Relaxed structures: Mg2Rh2Al

Films of Mg2Rh2Al with (100) faces were cut to different thicknesses. Each has the bulk's composition, and bare surfaces. Indices refer to the conventional cell of the ordered crystal (P4/mbm). The in-plane lattice was held at the bulk's, and all atoms relaxed.

The (100) surface of Mg2Rh2Al (P4/mbm), 6.3 Å film, relaxed in r2SCAN:
10
Lattice="6.2992 0 0 0 4.1253 0 0 0 18.2008" pbc="T T F"
Mg 5.344 0 6.554
Rh 0.888 2.063 6.747
Al 3.113 2.063 7.518
Rh 5.324 2.063 8.419
Mg 1.078 0 8.517
Mg 4.228 0 9.684
Rh 2.175 2.063 9.782
Al 6.263 2.063 10.683
Rh 4.038 2.063 11.454
Mg 2.195 0 11.647

The (100) surface of Mg2Rh2Al (P4/mbm), 6.3 Å film, relaxed in PBEsol:
10
Lattice="6.2878 0 0 0 4.1115 0 0 0 18.2008" pbc="T T F"
Mg 5.333 0 6.56
Rh 0.883 2.056 6.759
Al 3.116 2.056 7.503
Rh 5.317 2.056 8.436
Mg 1.07 0 8.519
Mg 4.214 0 9.682
Rh 2.174 2.056 9.765
Al 6.26 2.056 10.698
Rh 4.027 2.056 11.442
Mg 2.189 0 11.641

The (100) surface of Mg2Rh2Al (P4/mbm), 9.4 Å film, relaxed in r2SCAN:
15
Lattice="6.2992 0 0 0 4.1253 0 0 0 21.3447" pbc="T T F"
Mg 5.394 0 6.552
Rh 0.942 2.063 6.743
Al 3.164 2.063 7.52
Rh 5.37 2.063 8.421
Mg 1.119 0 8.513
Mg 4.193 0 9.634
Rh 2.249 2.063 9.778
Al 0 2.063 10.672
Rh 4.051 2.063 11.567
Mg 2.107 0 11.711
Mg 5.18 0 12.832
Rh 0.929 2.063 12.923
Al 3.135 2.063 13.825
Rh 5.358 2.063 14.602
Mg 0.906 0 14.793

The (100) surface of Mg2Rh2Al (P4/mbm), 9.4 Å film, relaxed in PBEsol:
15
Lattice="6.2878 0 0 0 4.1115 0 0 0 21.3447" pbc="T T F"
Mg 5.378 0 6.55
Rh 0.928 2.056 6.759
Al 3.157 2.056 7.507
Rh 5.353 2.056 8.43
Mg 1.106 0 8.52
Mg 4.181 0 9.643
Rh 2.251 2.056 9.773
Al 0 2.056 10.672
Rh 4.037 2.056 11.572
Mg 2.107 0 11.702
Mg 5.182 0 12.825
Rh 0.935 2.056 12.915
Al 3.13 2.056 13.837
Rh 5.359 2.056 14.585
Mg 0.91 0 14.795

The (100) surface of Mg2Rh2Al (P4/mbm), 12.6 Å film, relaxed in r2SCAN:
20
Lattice="6.2992 0 0 0 4.1253 0 0 0 24.4886" pbc="T T F"
Mg 5.363 0 6.561
Rh 0.913 2.063 6.74
Al 3.14 2.063 7.516
Rh 5.345 2.063 8.431
Mg 1.092 0 8.508
Mg 4.168 0 9.626
Rh 2.22 2.063 9.77
Al 6.279 2.063 10.676
Rh 4.033 2.063 11.565
Mg 2.091 0 11.7
Mg 5.241 0 12.789
Rh 0.884 2.063 12.924
Al 3.129 2.063 13.813
Rh 5.37 2.063 14.719
Mg 1.018 0 14.862
Mg 4.242 0 15.981
Rh 2.196 2.063 16.058
Al 6.29 2.063 16.973
Rh 4.063 2.063 17.748
Mg 2.214 0 17.928

The (100) surface of Mg2Rh2Al (P4/mbm), 12.6 Å film, relaxed in PBEsol:
20
Lattice="6.2878 0 0 0 4.1115 0 0 0 24.4886" pbc="T T F"
Mg 5.35 0 6.562
Rh 0.902 2.056 6.76
Al 3.136 2.056 7.504
Rh 5.331 2.056 8.443
Mg 1.083 0 8.517
Mg 4.158 0 9.635
Rh 2.226 2.056 9.766
Al 6.275 2.056 10.678
Rh 4.028 2.056 11.563
Mg 2.093 0 11.697
Mg 5.237 0 12.792
Rh 0.884 2.056 12.926
Al 3.131 2.056 13.81
Rh 5.37 2.056 14.723
Mg 1.015 0 14.853
Mg 4.227 0 15.972
Rh 2.187 2.056 16.045
Al 6.28 2.056 16.985
Rh 4.046 2.056 17.728
Mg 2.206 0 17.926
